Relaxed structures: Ta2VO6

In Ta2VO6, one O atom in 24 (site 2 of 2) was replaced by F or S. All runs used one cell of 36 atoms, in which the atoms and the lattice relaxed.

Ta2VO6 (P42/mnm), spin-polarized, not the ground state, relaxed in HSE06:
{"group": "P4_2/mnm", "cell": {"a": 4.777, "c": 9.136}, "sites": [["O", "4f", 0.1858, 0.8142, 0.5], ["O", "8j", 0.2051, 0.7949, 0.1775], ["Ta", "4e", 0, 0, 0.3305], ["V", "2a", 0, 0, 0]]}

Ta2VO6 (P42/mnm), spin-polarized, not the ground state, relaxed in r2SCAN+D3(BJ):
{"group": "P4_2/mnm", "cell": {"a": 4.76, "c": 9.087}, "sites": [["O", "4f", 0.1892, 0.8108, 0.5], ["O", "8j", 0.2041, 0.7959, 0.1743], ["Ta", "4e", 0, 0, 0.3304], ["V", "2a", 0, 0, 0]]}

F substituting for O (site 2 of 2) in Ta2VO6 (P42/mnm), 1 in 24, spin-polarized, not the ground state, relaxed in HSE06:
36
Lattice="-4.7604 4.7604 0 -4.8114 -4.8114 -0.0006 4.7866 0.0261 9.1388" pbc="T T T"
O -6.292 -1.532 0.016
V -4.779 -0.018 0.017
O -3.26 1.5 0.022
Ta -2.387 -2.387 1.315
O -3.797 -1.036 1.629
O -5.797 0.963 1.629
Ta -2.372 2.388 1.57
O -0.941 0.989 1.659
O -3.772 3.82 1.659
O -6.194 -1.434 2.947
O -3.373 1.388 2.928
F -3.388 -3.388 3.005
O -1.469 -1.469 2.991
Ta -0.158 -0.158 3.035
Ta -4.789 -0.028 3.032
V -2.4 -2.4 4.631
O -3.895 -0.915 4.551
O 0.886 -0.874 4.564
O -5.675 0.865 4.551
O -0.874 0.886 4.564
V -2.378 2.382 4.583
Ta -4.789 -0.029 6.119
Ta 0.021 0.021 6.133
O -3.376 1.385 6.146
O -1.379 3.381 6.145
O -1.401 -1.401 6.21
O 1.421 1.421 6.215
O -1 -3.801 7.513
O -3.801 -1 7.513
O 0.981 -0.962 7.536
O -0.962 0.981 7.536
Ta -2.387 -2.387 7.605
Ta -2.385 2.376 7.59
V -4.775 -0.014 9.13
O -3.344 1.417 9.094
O -1.402 3.359 9.1

F substituting for O (site 2 of 2) in Ta2VO6 (P42/mnm), 1 in 24, spin-polarized, not the ground state, relaxed in PBEsol:
36
Lattice="-4.7499 4.7499 0 -4.8001 -4.8001 -0.0023 4.7773 0.0274 8.9619" pbc="T T T"
O -6.242 -1.492 0.018
V -4.768 -0.018 0.014
O -3.292 1.457 0.027
Ta -2.378 -2.378 1.272
O -3.797 -1.016 1.548
O -5.766 0.953 1.548
O -0.932 0.973 1.552
Ta -2.361 2.388 1.551
O -3.777 3.818 1.552
F -3.373 -3.373 2.964
O -1.49 -1.49 2.977
O -6.191 -1.441 2.966
Ta -0.159 -0.159 2.963
Ta -4.772 -0.023 2.964
O -3.348 1.402 2.953
O -3.85 -0.951 4.472
O 0.926 -0.898 4.464
O -5.701 0.9 4.472
O -0.898 0.926 4.464
V -2.371 2.379 4.513
V -2.388 -2.388 4.575
O -1.401 -1.401 6.02
Ta -4.776 -0.026 6.005
Ta 0.015 0.015 6.021
O -3.362 1.388 5.95
O 1.419 1.419 6.037
O -1.382 3.368 5.96
O -0.981 -3.794 7.431
O -3.794 -0.981 7.431
Ta -2.379 2.371 7.405
Ta -2.389 -2.389 7.457
O 0.974 -0.958 7.459
O -0.958 0.974 7.459
V -4.76 -0.01 8.928
O -3.371 1.379 8.942
O -1.36 3.39 8.933

F substituting for O (site 2 of 2) in Ta2VO6 (P42/mnm), 1 in 24, spin-polarized, not the ground state, relaxed in r2SCAN:
36
Lattice="-4.7591 4.7591 0 -4.8104 -4.8104 -0.002 4.7867 0.0276 9.1015" pbc="T T T"
O -6.278 -1.519 0.015
V -4.778 -0.019 0.018
O -3.273 1.486 0.024
Ta -2.385 -2.385 1.304
O -3.8 -1.03 1.605
O -5.789 0.959 1.605
O -0.935 0.984 1.623
Ta -2.368 2.391 1.567
O -3.775 3.824 1.623
O -3.364 1.395 2.945
F -3.384 -3.384 3.002
O -1.475 -1.475 2.996
O -6.198 -1.439 2.962
Ta -0.156 -0.156 3.015
Ta -4.785 -0.026 3.015
O -3.881 -0.929 4.535
O 0.903 -0.882 4.54
O -5.688 0.878 4.535
O -0.882 0.903 4.54
V -2.4 -2.4 4.621
V -2.377 2.383 4.573
Ta -4.787 -0.028 6.092
Ta 0.017 0.017 6.107
O -3.372 1.387 6.095
O -1.381 3.378 6.099
O -1.402 -1.402 6.157
O 1.421 1.421 6.17
O -0.993 -3.802 7.505
O -3.802 -0.993 7.505
O 0.978 -0.96 7.529
O -0.96 0.978 7.529
Ta -2.384 2.375 7.546
Ta -2.39 -2.39 7.572
V -4.77 -0.011 9.081
O -3.356 1.403 9.074
O -1.385 3.374 9.072

F substituting for O (site 2 of 2) in Ta2VO6 (P42/mnm), 1 in 24, spin-polarized, not the ground state, relaxed in r2SCAN+D3(BJ):
36
Lattice="-4.747 4.747 0 -4.7974 -4.7974 -0.0023 4.7745 0.0275 9.0834" pbc="T T T"
O -6.259 -1.512 0.014
V -4.765 -0.018 0.019
O -3.268 1.479 0.024
Ta -2.378 -2.378 1.303
O -3.792 -1.027 1.6
O -5.774 0.955 1.6
O -0.931 0.983 1.615
Ta -2.36 2.387 1.563
O -3.764 3.816 1.615
O -3.354 1.393 2.942
F -3.376 -3.376 2.997
O -1.472 -1.472 2.993
O -6.182 -1.435 2.961
Ta -0.154 -0.154 3.008
Ta -4.772 -0.025 3.011
O -3.869 -0.929 4.527
O 0.905 -0.88 4.529
O -5.676 0.878 4.527
O -0.88 0.905 4.529
V -2.394 -2.394 4.612
V -2.371 2.376 4.562
O -1.399 -1.399 6.14
Ta -4.775 -0.028 6.081
Ta 0.017 0.017 6.094
O -3.363 1.384 6.079
O -1.379 3.368 6.083
O 1.418 1.418 6.155
O -0.989 -3.792 7.495
O -3.792 -0.989 7.495
O 0.974 -0.957 7.516
O -0.957 0.974 7.516
Ta -2.377 2.37 7.532
Ta -2.384 -2.384 7.557
O -3.348 1.399 9.05
O -1.381 3.366 9.048
V -4.758 -0.011 9.065

S substituting for O (site 2 of 2) in Ta2VO6 (P42/mnm), 1 in 24, spin-polarized, not the ground state, relaxed in HSE06:
36
Lattice="-4.7543 4.7543 0 -4.8949 -4.8949 0.0104 4.8148 0.0605 9.2062" pbc="T T T"
O -6.372 -1.618 0.059
Ta -2.345 -2.345 1.366
O -3.784 -0.962 1.605
O -5.716 0.97 1.605
Ta -2.369 2.385 1.573
O -1.09 0.853 1.651
O -3.901 3.664 1.651
O -6.249 -1.495 2.927
O -1.559 -1.559 3.024
Ta -4.791 -0.036 3.026
O -3.386 1.368 2.994
S -3.482 -3.482 3.098
Ta -0.211 -0.211 3.075
O 0.781 -0.993 4.647
O -3.913 -0.911 4.619
O -5.665 0.841 4.619
O -0.993 0.781 4.647
V -2.386 2.368 4.572
V -2.39 -2.39 4.792
Ta -4.838 -0.084 6.154
Ta 0.004 0.004 6.172
O -3.386 1.369 6.219
O -1.367 3.387 6.183
O 1.434 1.434 6.294
O -1.403 -1.403 6.379
Ta -2.389 2.366 7.525
O -1.022 -3.843 7.568
O -3.843 -1.022 7.568
O 0.994 -0.965 7.583
O -0.965 0.994 7.583
Ta -2.455 -2.455 7.686
O -1.431 3.323 9.081
V -4.807 -0.053 9.213
V 0.017 0.017 9.198
O -3.242 1.512 9.161
O 1.553 1.553 9.201

S substituting for O (site 2 of 2) in Ta2VO6 (P42/mnm), 1 in 24, spin-polarized, not the ground state, relaxed in PBEsol:
36
Lattice="-4.7365 4.7365 0 -4.866 -4.866 0.0091 4.7926 0.0561 9.0477" pbc="T T T"
O -3.293 1.444 0.003
O -6.301 -1.564 0.071
Ta -2.325 -2.325 1.318
O -3.771 -0.938 1.53
O -1.068 0.848 1.542
O -5.674 0.966 1.53
O -3.888 3.669 1.542
Ta -2.377 2.36 1.558
O -6.236 -1.499 2.964
Ta -0.211 -0.211 2.977
Ta -4.79 -0.053 2.979
O -3.357 1.379 3
S -3.457 -3.457 3.066
O -1.573 -1.573 3.05
O -3.855 -0.936 4.543
O -5.673 0.881 4.543
V -2.377 2.359 4.513
O 0.818 -1.016 4.558
O -1.016 0.818 4.558
V -2.392 -2.392 4.719
O -3.369 1.368 6.029
O -1.365 3.372 6.001
Ta -4.797 -0.06 6.064
Ta 0.007 0.007 6.055
O 1.432 1.432 6.141
O -1.403 -1.403 6.211
Ta -2.365 2.372 7.382
O -0.995 -3.823 7.508
O -3.823 -0.995 7.508
O 0.974 -0.961 7.525
O -0.961 0.974 7.525
Ta -2.431 -2.431 7.559
O -1.372 3.365 8.887
V -4.777 -0.041 9.045
V 0.014 0.014 9.037
O -3.279 1.458 9.034

S substituting for O (site 2 of 2) in Ta2VO6 (P42/mnm), 1 in 24, spin-polarized, not the ground state, relaxed in r2SCAN:
36
Lattice="-4.7517 4.7517 0 -4.8885 -4.8885 0.0091 4.8115 0.0598 9.1789" pbc="T T T"
O -6.351 -1.6 0.063
Ta -2.337 -2.337 1.356
O -3.781 -0.952 1.583
O -1.086 0.847 1.617
O -5.704 0.971 1.583
Ta -2.372 2.38 1.568
O -3.904 3.666 1.617
O -6.249 -1.497 2.948
O -1.563 -1.563 3.039
Ta -4.791 -0.039 3.017
O -3.376 1.376 3.005
S -3.475 -3.475 3.096
Ta -0.207 -0.207 3.052
O 0.793 -1.004 4.632
O -3.892 -0.918 4.608
O -1.004 0.793 4.632
O -5.67 0.86 4.608
V -2.384 2.368 4.559
V -2.392 -2.392 4.779
Ta -4.827 -0.075 6.139
Ta 0.002 0.002 6.15
O -1.369 3.383 6.141
O -3.38 1.372 6.174
O -1.406 -1.406 6.336
O 1.434 1.434 6.256
Ta -2.383 2.369 7.495
O -1.012 -3.839 7.57
O -3.839 -1.012 7.57
O 0.987 -0.963 7.589
O -0.963 0.987 7.589
Ta -2.452 -2.452 7.662
O -1.414 3.338 9.044
O -3.253 1.499 9.143
V -4.8 -0.048 9.181
V 0.016 0.016 9.17
O 1.536 1.536 9.176

S substituting for O (site 2 of 2) in Ta2VO6 (P42/mnm), 1 in 24, spin-polarized, not the ground state, relaxed in r2SCAN+D3(BJ):
36
Lattice="-4.738 4.738 0 -4.8737 -4.8737 0.0085 4.7978 0.0598 9.1614" pbc="T T T"
O -6.329 -1.591 0.063
Ta -2.326 -2.326 1.351
O -3.768 -0.947 1.577
O -1.084 0.842 1.609
O -5.685 0.97 1.577
Ta -2.369 2.369 1.565
O -3.896 3.654 1.609
O -6.231 -1.493 2.947
O -1.561 -1.561 3.037
Ta -0.206 -0.206 3.047
Ta -4.78 -0.042 3.013
O -3.365 1.373 3.004
S -3.464 -3.464 3.089
V -2.376 2.362 4.549
O 0.793 -1.004 4.623
O -3.878 -0.917 4.599
O -1.004 0.793 4.623
O -5.655 0.86 4.599
V -2.385 -2.385 4.771
Ta -4.813 -0.075 6.127
Ta 0.006 0.006 6.137
O -1.365 3.373 6.124
O -3.37 1.368 6.156
O 1.431 1.431 6.242
O -1.401 -1.401 6.32
Ta -2.377 2.361 7.479
O -1.006 -3.826 7.559
Ta -2.441 -2.441 7.649
O -3.826 -1.006 7.559
O 0.983 -0.959 7.579
O -0.959 0.983 7.579
O -1.406 3.332 9.021
O -3.245 1.493 9.126
V -4.782 -0.044 9.163
V 0.015 0.015 9.153
O 1.528 1.528 9.159

S substituting for O (site 2 of 2) in Ta2VO6 (P42/mnm), 1 in 24, spin-polarized, not the ground state, relaxed in HISS:
36
Lattice="-4.7333 4.7333 0 -4.8719 -4.8719 0.0125 4.7909 0.0575 9.2414" pbc="T T T"
V -4.842 -4.842 0.012
O -6.35 -1.617 0.058
Ta -2.337 -2.337 1.375
O -3.767 -0.961 1.621
O -5.694 0.967 1.621
Ta -2.37 2.363 1.578
O -1.091 0.847 1.673
O -3.886 3.643 1.673
O -6.22 -1.486 2.923
O -1.549 -1.549 3.015
Ta -4.777 -0.044 3.045
O -3.376 1.358 2.993
S -3.467 -3.467 3.1
Ta -0.212 -0.212 3.101
O -3.903 -0.901 4.635
O -5.634 0.831 4.635
V -2.376 2.358 4.592
O 0.768 -0.986 4.667
O -0.986 0.768 4.667
V -2.373 -2.373 4.802
Ta -4.813 -0.079 6.175
Ta 0.011 0.011 6.197
O -1.36 3.373 6.223
O -3.371 1.362 6.261
O 1.428 1.428 6.327
O -1.397 -1.397 6.416
O -1.021 -3.827 7.585
O -3.827 -1.021 7.585
O 0.99 -0.96 7.595
O -0.96 0.99 7.595
Ta -2.376 2.358 7.568
Ta -2.438 -2.438 7.727
O -1.434 3.3 9.12
V 0.011 0.011 9.234
O -3.224 1.509 9.19
O 1.55 1.55 9.236
